Relaxed structures: ScAlN2

In ScAlN2, every Al atom was replaced by B, Ga or In. Each began in the structure of ScAlN2, and the atoms and the lattice relaxed within its symmetry.

ScGaN2 (P3m1), held on the lattice of ScAlN2, relaxed in PBEsol (VASP):
{"group": "P3m1", "cell": {"a": 3.327, "c": 5.118}, "sites": [["Ga", "1a", 0, 0, 0.9982], ["N", "1a", 0, 0, 0.3738], ["N", "1b", "1/3", "2/3", 0.9], ["Sc", "1b", "1/3", "2/3", 0.488]]}
